Computed properties of Zr3TaN (Pm-3m)

Zr3TaN was derived from Ti3TaN (Pm-3m) by replacing Ti by Zr.

The geometry is from r2SCAN (our DFT code, 500 eV cutoff) under symmetry constraints. Values from the hybrid HSE06 (our DFT code) follow a separate relaxation.

Computing times, on virtual CPUs of a shared AMD EPYC server
Method | k-points | One run
r2SCAN (our DFT code) | 9×9×9 | 24 s on 1 CPU
r2SCAN+SOC (our DFT code) | 9×9×9 | 2.3 min on 1 CPU
HISS+SOC (our DFT code) | 7×7×7 | 1.7 min on 8 CPUs
HSE06 (our DFT code) | 7×7×7 | 43 s on 2 CPUs
One run is the wall time to compute the 5-atom cell from scratch, at fixed geometry with those k-points, plus any analysis of its bands, orbitals and charges, which differs between methods.

The plasma energy is the unscreened one, from the bands' slopes on the Fermi surface, which was sampled on a fine grid of its own, and not on the k-mesh. It is not the plasmon's energy, which is shifted by transitions between bands. Among metals that have been measured, Drude fits to optical data mostly come within 10% of such values for simple and noble metals. They are up to about 40% lower for transition metals and their compounds, and lower still for strongly correlated ones. Spin-orbit coupling can matter with Ta: in tests on metals with 5d elements, it lowered the plasma energy by 5% typically and 17% at most. The product ρλ of resistivity and mean free path follows from the Fermi surface alone, which was sampled on a fine grid of its own, and not on the k-mesh. It assumes one mean free path λ for all electrons, and gives neither ρ nor λ by itself. The smaller it is, the less resistivity a thin film's or wire's surfaces add. As a guide to real films it is rough: among metals that have been measured, fits to resistivity against thickness match it for some, and are larger for most, at times tenfold. Spin-orbit coupling can matter with Ta: in tests on W and Pt, it raised ρλ by 10 to 25%. HSE06 tends to make a metal's bands too wide and its moments too large, so a GGA is often nearer to measurement.

Formation energy (eV/atom): r2SCAN gives −0.740, HSE06 gives −0.712
Volume per atom (Å³): r2SCAN gives 18.13, HSE06 gives 18.04
Drude plasma energy (mean over directions), in eV: r2SCAN gives 4.66
Resistivity times mean free path, ρλ (mean over directions), in 10⁻¹⁶ Ω m²: r2SCAN gives 11.7

It has no band gap in r2SCAN, and the states at the Fermi level are mainly Zr d and Ta d. It has none in HISS+SOC or HSE06 either.

At 0 K, PBEsol in our DFT code finds an imaginary vibration in a supercell of 1080 atoms, which may only come from too few k-points, though SG4 in the program VASP finds no imaginary vibration at the zone centre.

The crystal is cubic (Pm-3m). Its primitive cell in fractional coordinates:
a, b, c = 4.492, 4.492, 4.492 Å; α, β, γ = 90°, 90°, 90°
N 0.5 0.5 0.5
Zr 0 0.5 0.5
Zr 0.5 0 0.5
Zr 0.5 0.5 0
Ta 0 0 0